Relaxed structures: Ti6CN5

One point defect at a time was put into Ti6CN5: N vacancy (site 3 of 3); Ti vacancy (next to 6 N); C interstitial. The perfect cell has 24 atoms. Its lattice was held, and the atoms relaxed.

A neutral Ti vacancy (next to 6 N) in Ti6CN5 (P-1), 24-atom cell, relaxed in r2SCAN:
23
Lattice="0 -5.9989 -0.0003 1.7356 2.9992 -4.9082 6.074 1.5 4.9083" pbc="T T T"
N 1.735 0.009 -4.899
Ti 2.355 -2.976 -2.822
Ti 2.345 -0.023 -2.834
C 0.882 -1.491 -2.456
C 0.874 1.492 -2.47
Ti 4.362 1.498 -1.23
N 2.842 -3.056 -0.792
N 2.837 0.058 -0.794
Ti 1.398 -4.509 -0.428
Ti 1.522 -1.499 -0.435
N 7.797 4.491 -0.001
Ti 6.307 -0.033 0.393
Ti 6.324 3.034 0.389
N 4.9 1.5 0.807
N 4.931 -1.499 0.888
Ti 3.47 -3.003 1.226
Ti 3.471 0.002 1.228
N 2.024 -4.499 1.552
N 2.057 -1.5 1.643
Ti 5.544 -1.492 2.878
Ti 5.442 1.499 2.867
N 4.075 -2.938 3.253
N 4.078 -0.061 3.254

A neutral Ti vacancy (next to 6 N) in Ti6CN5 (P-1), 24-atom cell, relaxed in PBEsol:
23
Lattice="0.0001 -5.9585 -0.0009 1.7234 2.9785 -4.8732 6.033 1.4902 4.8742" pbc="T T T"
N 1.722 0.008 -4.864
Ti 2.34 -2.958 -2.806
Ti 2.331 -0.021 -2.816
C 0.868 1.482 -2.451
C 0.873 -1.481 -2.439
Ti 4.326 1.487 -1.218
N 2.832 -3.029 -0.789
N 2.828 0.05 -0.791
Ti 1.387 -4.478 -0.423
Ti 1.504 -1.489 -0.427
N 7.746 4.46 0.001
Ti 6.269 -0.03 0.389
Ti 6.285 3.01 0.385
N 4.869 1.49 0.803
N 4.893 -1.489 0.872
Ti 3.448 -2.982 1.216
Ti 3.449 0.001 1.218
N 2.014 -4.468 1.553
N 2.04 -1.49 1.631
Ti 5.405 1.489 2.848
Ti 5.503 -1.483 2.859
N 4.041 -2.926 3.232
N 4.044 -0.052 3.232

A neutral C interstitial in Ti6CN5 (P-1), 24-atom cell, relaxed in r2SCAN:
25
Lattice="0 -5.9989 -0.0003 1.7356 2.9992 -4.9082 6.074 1.5 4.9083" pbc="T T T"
Ti 2.513 -0.241 -2.951
Ti 2.332 -3.007 -2.877
C 1.335 1.094 -2.568
C 0.868 -1.5 -2.454
N 5.709 0.031 -1.616
N 5.677 3.108 -1.587
Ti 4.337 -1.502 -1.189
Ti 4.307 1.502 -1.212
N 2.887 -3.013 -0.819
N 2.934 -0.044 -0.807
Ti 1.447 -4.529 -0.47
Ti 1.456 -1.529 -0.434
N 0 -2.999 0
N 0 0 0
Ti 6.354 0.029 0.433
Ti 6.363 3.029 0.469
N 4.875 -1.456 0.806
N 4.923 1.513 0.819
Ti 3.502 -3.001 1.212
Ti 3.473 0.003 1.189
N 2.133 -4.608 1.587
N 2.101 -1.53 1.616
C 6.475 -2.594 2.567
Ti 5.478 1.507 2.877
Ti 5.297 -1.259 2.951

A neutral C interstitial in Ti6CN5 (P-1), 24-atom cell, relaxed in PBEsol:
25
Lattice="0.0001 -5.9585 -0.0009 1.7234 2.9785 -4.8732 6.033 1.4902 4.8742" pbc="T T T"
Ti 2.333 -2.987 -2.865
Ti 2.515 -0.245 -2.938
C 1.312 1.069 -2.553
C 0.862 -1.49 -2.437
N 5.68 0.034 -1.606
N 5.628 3.094 -1.581
Ti 4.301 -1.488 -1.188
Ti 4.28 1.498 -1.204
N 2.863 -2.992 -0.816
N 2.906 -0.037 -0.809
Ti 1.449 -4.502 -0.427
Ti 1.443 -1.516 -0.428
N 0 -2.979 0
N 0 0 0
Ti 6.313 0.027 0.428
Ti 6.308 3.012 0.427
N 4.85 -1.453 0.809
N 4.894 1.502 0.816
Ti 3.477 -2.988 1.204
Ti 3.456 -0.002 1.188
N 2.129 -4.584 1.581
N 2.076 -1.523 1.606
C 6.444 -2.559 2.553
Ti 5.241 -1.245 2.939
Ti 5.424 1.498 2.865
